Relaxed structures: InGaSTe

In InGaSTe, one Te atom in 8 was replaced by As, I or Bi. All runs used one cell of 32 atoms, in which the atoms and the lattice relaxed.

InGaSTe (P-6m2), relaxed in r2SCAN+D3(BJ)-ATM:
{"group": "P-6m2", "cell": {"a": 3.956, "c": 16.825}, "sites": [["Ga", "2g", 0, 0, 0.0729], ["In", "2h", "1/3", "2/3", 0.418], ["S", "2h", "1/3", "2/3", 0.1253], ["Te", "2g", 0, 0, 0.3245]]}

As substituting for Te in InGaSTe (P-6m2), 1 in 8, spin-polarized, relaxed in r2SCAN+D3(BJ):
{"group": "P3m1", "cell": {"a": 7.79, "c": 16.874}, "sites": [["As", "1b", "1/3", "2/3", 0.6744], ["Ga", "1b", "1/3", "2/3", 0.0706], ["Ga", "1b", "1/3", "2/3", 0.9254], ["Ga", "3d", 0.3335, 0.1667, 0.071], ["Ga", "3d", 0.3336, 0.1668, 0.9261], ["In", "1a", 0, 0, 0.4194], ["In", "1a", 0, 0, 0.583], ["In", "3d", 0.0229, 0.5115, 0.5855], ["In", "3d", 0.5006, 0.0011, 0.422], ["S", "1a", 0, 0, 0.1252], ["S", "1a", 0, 0, 0.8725], ["S", "3d", 0.0002, 0.5001, 0.1252], ["S", "3d", 0.5001, 0.0002, 0.8719], ["Te", "1b", "1/3", "2/3", 0.324], ["Te", "3d", 0.3347, 0.1673, 0.3233], ["Te", "3d", 0.3357, 0.1678, 0.6767]]}

As substituting for Te in InGaSTe (P-6m2), 1 in 8, spin-polarized, relaxed in rVV10:
{"group": "P3m1", "cell": {"a": 7.969, "c": 16.817}, "sites": [["As", "1b", "1/3", "2/3", 0.6793], ["Ga", "1b", "1/3", "2/3", 0.0724], ["Ga", "1b", "1/3", "2/3", 0.9236], ["Ga", "3d", 0.3335, 0.1667, 0.9245], ["Ga", "3d", 0.3335, 0.1668, 0.073], ["In", "1a", 0, 0, 0.4169], ["In", "1a", 0, 0, 0.5843], ["In", "3d", 0.0237, 0.5119, 0.5872], ["In", "3d", 0.5005, 0.001, 0.42], ["S", "1a", 0, 0, 0.1281], ["S", "1a", 0, 0, 0.87], ["S", "3d", 0.0001, 0.5001, 0.1281], ["S", "3d", 0.5001, 0.0001, 0.8692], ["Te", "1b", "1/3", "2/3", 0.3202], ["Te", "3d", 0.3349, 0.1675, 0.3195], ["Te", "3d", 0.3358, 0.1679, 0.6802]]}

As substituting for Te in InGaSTe (P-6m2), 1 in 8, spin-polarized, relaxed in r2SCAN+D3(BJ)-ATM:
{"group": "P3m1", "cell": {"a": 7.799, "c": 16.952}, "sites": [["As", "1b", "1/3", "2/3", 0.6735], ["Ga", "1b", "1/3", "2/3", 0.0703], ["Ga", "1b", "1/3", "2/3", 0.9257], ["Ga", "3d", 0.3335, 0.1667, 0.0708], ["Ga", "3d", 0.3336, 0.1668, 0.9264], ["In", "1a", 0, 0, 0.4197], ["In", "1a", 0, 0, 0.5827], ["In", "3d", 0.0228, 0.5114, 0.5851], ["In", "3d", 0.5006, 0.0012, 0.4222], ["S", "1a", 0, 0, 0.1247], ["S", "1a", 0, 0, 0.8731], ["S", "3d", 0.0001, 0.5001, 0.1247], ["S", "3d", 0.5001, 0.0002, 0.8726], ["Te", "1b", "1/3", "2/3", 0.3248], ["Te", "3d", 0.3346, 0.1673, 0.324], ["Te", "3d", 0.3357, 0.1679, 0.676]]}

I substituting for Te in InGaSTe (P-6m2), 1 in 8, relaxed in r2SCAN+D3(BJ):
{"group": "P3m1", "cell": {"a": 7.881, "c": 16.794}, "sites": [["Ga", "1b", "1/3", "2/3", 0.0741], ["Ga", "1b", "1/3", "2/3", 0.9281], ["Ga", "3d", 0.3334, 0.1667, 0.9277], ["Ga", "3d", 0.3334, 0.1667, 0.0737], ["I", "1b", "1/3", "2/3", 0.6817], ["In", "1a", 0, 0, 0.4175], ["In", "1a", 0, 0, 0.5811], ["In", "3d", 0.0029, 0.5015, 0.4153], ["In", "3d", 0.5094, 0.0188, 0.5794], ["S", "1a", 0, 0, 0.1266], ["S", "1a", 0, 0, 0.8744], ["S", "3d", 0.0006, 0.5003, 0.8747], ["S", "3d", 0.5, 0.0001, 0.1265], ["Te", "1b", "1/3", "2/3", 0.32], ["Te", "3d", 0.3304, 0.1652, 0.6786], ["Te", "3d", 0.3319, 0.1659, 0.323]]}

I substituting for Te in InGaSTe (P-6m2), 1 in 8, relaxed in rVV10:
{"group": "P3m1", "cell": {"a": 8.081, "c": 16.757}, "sites": [["Ga", "1b", "1/3", "2/3", 0.0759], ["Ga", "1b", "1/3", "2/3", 0.9261], ["Ga", "3d", 0.3336, 0.1668, 0.0756], ["Ga", "3d", 0.3338, 0.1669, 0.9259], ["I", "1b", "1/3", "2/3", 0.6832], ["In", "1a", 0, 0, 0.4155], ["In", "1a", 0, 0, 0.5837], ["In", "3d", 0.0027, 0.5013, 0.4123], ["In", "3d", 0.5098, 0.0197, 0.5821], ["S", "1a", 0, 0, 0.1291], ["S", "1a", 0, 0, 0.872], ["S", "3d", 0.5001, 0.0002, 0.8721], ["S", "3d", 0.5002, 0.0003, 0.1292], ["Te", "1b", "1/3", "2/3", 0.3162], ["Te", "3d", 0.329, 0.1645, 0.6831], ["Te", "3d", 0.3309, 0.1655, 0.3191]]}

I substituting for Te in InGaSTe (P-6m2), 1 in 8, relaxed in r2SCAN+D3(BJ)-ATM:
{"group": "P3m1", "cell": {"a": 7.892, "c": 16.861}, "sites": [["Ga", "1b", "1/3", "2/3", 0.0738], ["Ga", "1b", "1/3", "2/3", 0.9283], ["Ga", "3d", 0.3335, 0.1668, 0.0734], ["Ga", "3d", 0.3335, 0.1668, 0.9279], ["I", "1b", "1/3", "2/3", 0.6811], ["In", "1a", 0, 0, 0.4177], ["In", "1a", 0, 0, 0.5809], ["In", "3d", 0.0026, 0.5013, 0.4155], ["In", "3d", 0.5095, 0.019, 0.5793], ["S", "1a", 0, 0, 0.126], ["S", "1a", 0, 0, 0.8749], ["S", "3d", 0.0003, 0.5001, 0.8752], ["S", "3d", 0.5001, 0.0001, 0.126], ["Te", "1b", "1/3", "2/3", 0.3209], ["Te", "3d", 0.3304, 0.1652, 0.678], ["Te", "3d", 0.3319, 0.166, 0.3235]]}

Bi substituting for Te in InGaSTe (P-6m2), 1 in 8, spin-polarized, relaxed in r2SCAN+D3(BJ):
{"group": "P3m1", "cell": {"a": 7.844, "c": 16.949}, "sites": [["Bi", "1b", "1/3", "2/3", 0.6942], ["Ga", "1b", "1/3", "2/3", 0.0742], ["Ga", "1b", "1/3", "2/3", 0.9298], ["Ga", "3d", 0.3325, 0.1663, 0.9289], ["Ga", "3d", 0.3331, 0.1665, 0.0734], ["In", "1a", 0, 0, 0.4166], ["In", "1a", 0, 0, 0.5794], ["In", "3d", 0.0009, 0.5005, 0.4161], ["In", "3d", 0.0199, 0.51, 0.5787], ["S", "1a", 0, 0, 0.1263], ["S", "1a", 0, 0, 0.8752], ["S", "3d", 0.0001, 0.5001, 0.8761], ["S", "3d", 0.5002, 0.0003, 0.1262], ["Te", "1b", "1/3", "2/3", 0.3214], ["Te", "3d", 0.3331, 0.1665, 0.3229], ["Te", "3d", 0.3369, 0.1685, 0.672]]}

Bi substituting for Te in InGaSTe (P-6m2), 1 in 8, spin-polarized, relaxed in rVV10:
{"group": "P3m1", "cell": {"a": 8.016, "c": 16.928}, "sites": [["Bi", "1b", "1/3", "2/3", 0.6989], ["Ga", "1b", "1/3", "2/3", 0.0765], ["Ga", "1b", "1/3", "2/3", 0.929], ["Ga", "3d", 0.3323, 0.1662, 0.927], ["Ga", "3d", 0.333, 0.1665, 0.0749], ["In", "1a", 0, 0, 0.4154], ["In", "1a", 0, 0, 0.5818], ["In", "3d", 0.0004, 0.5002, 0.4139], ["In", "3d", 0.0206, 0.5103, 0.5799], ["S", "1a", 0, 0, 0.1287], ["S", "1a", 0, 0, 0.8723], ["S", "3d", 0.0005, 0.5003, 0.8735], ["S", "3d", 0.5003, 0.0006, 0.1288], ["Te", "1b", "1/3", "2/3", 0.3181], ["Te", "3d", 0.3322, 0.1661, 0.3196], ["Te", "3d", 0.3378, 0.1689, 0.6757]]}

Bi substituting for Te in InGaSTe (P-6m2), 1 in 8, spin-polarized, relaxed in r2SCAN+D3(BJ)-ATM:
{"group": "P3m1", "cell": {"a": 7.853, "c": 17.033}, "sites": [["Bi", "1b", "1/3", "2/3", 0.6935], ["Ga", "1b", "1/3", "2/3", 0.0738], ["Ga", "1b", "1/3", "2/3", 0.9301], ["Ga", "3d", 0.3325, 0.1663, 0.9291], ["Ga", "3d", 0.3331, 0.1666, 0.0731], ["In", "1a", 0, 0, 0.4169], ["In", "1a", 0, 0, 0.579], ["In", "3d", 0.001, 0.5005, 0.4164], ["In", "3d", 0.0198, 0.5099, 0.5783], ["S", "1a", 0, 0, 0.1256], ["S", "1a", 0, 0, 0.8758], ["S", "3d", 0.0002, 0.5001, 0.8767], ["S", "3d", 0.5002, 0.0003, 0.1256], ["Te", "1b", "1/3", "2/3", 0.3223], ["Te", "3d", 0.3331, 0.1665, 0.3238], ["Te", "3d", 0.3368, 0.1684, 0.6713]]}
